Relaxed structures: Ni6ZnAl8

One point defect at a time was put into Ni6ZnAl8: Ni-on-Al antisite (6-fold site); O interstitial. The perfect cell has 60 atoms. Its lattice was held, and the atoms relaxed.

A neutral Ni-on-Al antisite (6-fold site) in Ni6ZnAl8 (R-3), 60-atom cell, relaxed in r2SCAN:
{"group": "R3", "cell": {"a": 13.874, "c": 14.599}, "sites": [["Al", "3a", 0, 0, 0.667], ["Al", "9b", 0, 0.5, 0.3331], ["Al", "9b", 0.0005, 0.162, 0.2183], ["Al", "9b", 0.0006, 0.1664, 0.8831], ["Al", "9b", 0.0012, 0.8398, 0.4485], ["Al", "9b", 0.0012, 0.3341, 0.7842], ["Al", "9b", 0.0025, 0.6679, 0.2159], ["Al", "9b", 0.1656, 0.4978, 0.217], ["Al", "9b", 0.166, 0.6674, 0.45], ["Al", "9b", 0.166, 0.6672, 0.7832], ["Al", "9b", 0.1663, 0.8328, 0.9997], ["Ni", "3a", 0, 0, 0.3341], ["Ni", "9b", 0, 0.667, 0.0488], ["Ni", "9b", 0.0003, 0.1667, 0.0497], ["Ni", "9b", 0.0003, 0.3323, 0.9512], ["Ni", "9b", 0.0008, 0.1668, 0.7162], ["Ni", "9b", 0.0009, 0.8346, 0.6168], ["Ni", "9b", 0.166, 0.6671, 0.6172], ["Ni", "9b", 0.1668, 0.1659, 0.2837], ["Ni", "9b", 0.1672, 0.4988, 0.0498], ["Zn", "3a", 0, 0, 0.9992], ["Zn", "9b", 0.0006, 0.4999, 0.0002]]}

A neutral Ni-on-Al antisite (6-fold site) in Ni6ZnAl8 (R-3), 60-atom cell, relaxed in PBEsol:
{"group": "R3", "cell": {"a": 13.856, "c": 14.588}, "sites": [["Al", "3a", 0, 0, 0.6671], ["Al", "9b", 0, 0.5006, 0.6664], ["Al", "9b", 0, 0.5, 0.333], ["Al", "9b", 0.0008, 0.1659, 0.883], ["Al", "9b", 0.0009, 0.1618, 0.2183], ["Al", "9b", 0.0012, 0.3338, 0.7844], ["Al", "9b", 0.0018, 0.8409, 0.4485], ["Al", "9b", 0.0032, 0.6685, 0.2156], ["Al", "9b", 0.1655, 0.497, 0.217], ["Al", "9b", 0.1658, 0.6678, 0.4501], ["Al", "9b", 0.1664, 0.6674, 0.7833], ["Ni", "3a", 0, 0, 0.3342], ["Ni", "9b", 0.0001, 0.667, 0.0485], ["Ni", "9b", 0.0003, 0.1668, 0.0496], ["Ni", "9b", 0.0005, 0.3323, 0.9515], ["Ni", "9b", 0.001, 0.8348, 0.617], ["Ni", "9b", 0.001, 0.1668, 0.716], ["Ni", "9b", 0.166, 0.6672, 0.6174], ["Ni", "9b", 0.1669, 0.4983, 0.0496], ["Ni", "9b", 0.167, 0.1661, 0.2839], ["Zn", "3a", 0, 0, 0.9992], ["Zn", "9b", 0.0005, 0.4998, 0.0003]]}

A neutral Ni-on-Al antisite (6-fold site) in Ni6ZnAl8 (R-3), 60-atom cell, relaxed in r2SCAN+rVV10:
{"group": "R3", "cell": {"a": 13.841, "c": 14.576}, "sites": [["Al", "3a", 0, 0, 0.667], ["Al", "9b", 0, 0.5, 0.3331], ["Al", "9b", 0.0005, 0.1621, 0.2182], ["Al", "9b", 0.0006, 0.1664, 0.883], ["Al", "9b", 0.0011, 0.3341, 0.7842], ["Al", "9b", 0.0012, 0.8398, 0.4486], ["Al", "9b", 0.0025, 0.6679, 0.2158], ["Al", "9b", 0.1656, 0.4978, 0.217], ["Al", "9b", 0.166, 0.6674, 0.4501], ["Al", "9b", 0.1661, 0.6672, 0.7833], ["Al", "9b", 0.1663, 0.8328, 0.9997], ["Ni", "3a", 0, 0, 0.3341], ["Ni", "9b", 0.0001, 0.667, 0.0487], ["Ni", "9b", 0.0003, 0.1667, 0.0496], ["Ni", "9b", 0.0003, 0.3324, 0.9513], ["Ni", "9b", 0.0008, 0.1668, 0.7161], ["Ni", "9b", 0.0008, 0.8345, 0.6169], ["Ni", "9b", 0.166, 0.6671, 0.6173], ["Ni", "9b", 0.1667, 0.1659, 0.2838], ["Ni", "9b", 0.1672, 0.4989, 0.0497], ["Zn", "3a", 0, 0, 0.9992], ["Zn", "9b", 0.0006, 0.4999, 0.0002]]}

A neutral O interstitial in Ni6ZnAl8 (R-3), 60-atom cell, relaxed in r2SCAN:
61
Lattice="-6.9368 -4.005 4.8663 6.9368 -4.005 4.8663 0 8.0099 4.8663" pbc="T T T"
Al 1.127 -2.011 3.194
Al -2.349 0.026 3.161
Al 1.176 2.012 3.201
Ni -1.201 -1.993 4.097
Ni 2.275 -0.006 4.198
Ni -1.162 2.01 4.167
Al -3.492 -2.012 4.84
Zn 6.91 -3.991 4.885
Al 3.445 -1.995 4.904
Al -0.026 0.004 4.853
Al -0.025 4.006 4.905
Zn 3.424 2.006 5.145
Ni -2.358 -4.051 5.556
Ni 4.589 -3.988 5.606
Ni -5.775 -1.998 5.62
Ni 1.15 -1.997 5.628
Ni -2.33 0.011 5.554
Ni 4.61 -0.028 5.629
Ni 1.085 2 5.625
Ni -2.321 4.006 5.612
Ni 1.132 5.997 5.615
Al -1.094 -2.037 6.39
Al -4.689 -4.025 6.59
Al 2.275 -4.021 6.596
Al 5.786 -2.012 6.6
Al -4.646 0.029 6.595
Al 2.278 0.006 6.612
Al -1.206 1.939 6.6
Al 2.288 4.023 6.615
Al -1.18 6.027 6.576
O -2.194 -2.017 7.791
Al -2.448 -3.913 8.048
Al -2.313 3.98 8.028
Al 1.124 -6.026 8.056
Al 1.209 -2.001 8.08
Al -2.424 -0.113 8.051
Al 4.598 -0.024 8.067
Al -5.799 2.007 8.072
Al 1.116 2.014 8.058
Al 4.618 4.043 8.066
Ni -1.188 -5.951 9.039
Ni 2.295 -4.022 9.038
Ni 2.291 0.027 9.046
Ni -1.197 1.939 9.029
Ni -4.635 4.001 9.039
Ni 2.3 4.014 9.046
Ni -4.655 -0.005 9.066
Ni 5.754 1.998 9.055
Ni -1.015 -1.998 9.264
Al 3.453 2.01 9.749
Zn -0.03 3.988 9.709
Al 0.007 -4.028 9.81
Zn 3.439 -1.993 9.762
Al 0.005 0.03 9.829
Al -3.506 1.986 9.75
Ni 1.129 -1.997 10.512
Ni -2.321 0.039 10.501
Ni 1.149 2.004 10.482
Al 2.317 -0.007 11.47
Al -1.179 2.078 11.471
Al -1.194 -2.005 11.551

A neutral O interstitial in Ni6ZnAl8 (R-3), 60-atom cell, relaxed in PBEsol:
61
Lattice="-6.9279 -3.9998 4.8625 6.9279 -3.9998 4.8625 0 7.9997 4.8625" pbc="T T T"
Al 1.126 -2.017 3.191
Al -2.352 0.03 3.16
Al 1.184 2.013 3.196
Ni -1.198 -1.988 4.106
Ni 2.273 -0.009 4.199
Ni -1.158 2.007 4.167
Al -0.025 0.004 4.848
Zn 6.903 -3.987 4.883
Al -3.483 -2.009 4.85
Al 3.442 -1.995 4.907
Al -0.025 4.002 4.902
Zn 3.424 2.002 5.135
Ni -2.351 -4.045 5.553
Ni 4.584 -3.985 5.599
Ni -5.766 -1.994 5.612
Ni 1.15 -1.994 5.622
Ni -2.325 0.014 5.553
Ni 4.607 -0.031 5.621
Ni 1.086 2 5.616
Ni -2.318 4.003 5.604
Ni 1.13 5.989 5.608
Al -1.075 -2.039 6.409
Al -4.69 -4.023 6.589
Al 2.264 -4.02 6.594
Al 5.787 -2.016 6.598
Al -4.64 0.039 6.593
Al 2.277 0.013 6.609
Al -1.208 1.941 6.596
Al 2.292 4.014 6.612
Al -1.176 6.028 6.575
O -2.242 -2.015 7.771
Al 1.124 -6.027 8.048
Al -2.442 -3.925 8.043
Al -2.416 -0.098 8.045
Al -2.304 3.981 8.022
Al 1.208 -1.997 8.07
Al 4.592 -0.031 8.058
Al -5.799 2.012 8.061
Al 1.111 2.016 8.05
Al 4.621 4.037 8.057
Ni -1.184 -5.949 9.037
Ni 2.293 -4.019 9.036
Ni 2.287 0.028 9.042
Ni -1.195 1.942 9.027
Ni 5.746 1.996 9.048
Ni -4.627 3.996 9.036
Ni 2.3 4.008 9.042
Ni -4.651 0 9.062
Ni -1.033 -1.997 9.237
Al -3.502 1.986 9.743
Al 3.45 2.008 9.74
Zn -0.028 3.984 9.701
Al 0.004 -4.021 9.792
Zn 3.437 -1.989 9.75
Al 0 0.026 9.817
Ni 1.123 -1.994 10.491
Ni -2.318 0.041 10.488
Ni 1.147 1.999 10.47
Al -1.199 -2.007 11.535
Al 2.318 -0.013 11.461
Al -1.171 2.076 11.464

A neutral O interstitial in Ni6ZnAl8 (R-3), 60-atom cell, relaxed in r2SCAN+rVV10:
61
Lattice="-6.9205 -3.9956 4.8585 6.9205 -3.9956 4.8585 0 7.9911 4.8585" pbc="T T T"
Al 1.125 -2.008 3.189
Al -2.345 0.026 3.156
Al 1.175 2.008 3.195
Ni -1.198 -1.989 4.094
Ni 2.271 -0.006 4.192
Ni -1.159 2.005 4.161
Al -3.483 -2.008 4.835
Al -0.025 0.005 4.847
Zn 6.894 -3.981 4.877
Al 3.436 -1.99 4.899
Al -0.025 3.998 4.896
Zn 3.418 2 5.133
Ni -2.351 -4.041 5.547
Ni -2.325 0.013 5.547
Ni 4.58 -3.979 5.596
Ni -5.761 -1.994 5.609
Ni 1.142 -1.993 5.622
Ni 4.601 -0.028 5.619
Ni 1.085 1.997 5.615
Ni -2.316 3.996 5.602
Ni 1.129 5.984 5.605
Al -1.089 -2.032 6.386
Al -4.678 -4.017 6.581
Al 2.268 -4.012 6.586
Al 5.774 -2.008 6.591
Al -4.634 0.031 6.586
Al 2.273 0.007 6.602
Al -1.203 1.936 6.591
Al 2.284 4.013 6.605
Al -1.176 6.014 6.567
O -2.2 -2.013 7.775
Al 1.122 -6.013 8.042
Al -2.441 -3.908 8.035
Al -2.417 -0.109 8.037
Al 1.113 2.01 8.045
Al -2.307 3.972 8.014
Al 1.206 -1.996 8.066
Al 4.587 -0.024 8.053
Al -5.786 2.003 8.057
Al 4.608 4.033 8.052
Ni -1.184 -5.939 9.025
Ni 2.29 -4.012 9.024
Ni 2.285 0.027 9.032
Ni -1.193 1.936 9.016
Ni 5.741 1.995 9.04
Ni -4.625 3.991 9.025
Ni 2.294 4.005 9.032
Ni -4.644 -0.005 9.052
Ni -1.018 -1.994 9.244
Zn 3.433 -1.987 9.744
Al -3.498 1.982 9.734
Al 3.446 2.006 9.734
Zn -0.03 3.978 9.696
Al 0.007 -4.018 9.791
Al 0.004 0.029 9.812
Ni 1.128 -1.993 10.491
Ni -2.316 0.038 10.482
Ni 1.146 1.999 10.464
Al -1.192 -2.001 11.531
Al 2.312 -0.009 11.452
Al -1.175 2.072 11.453
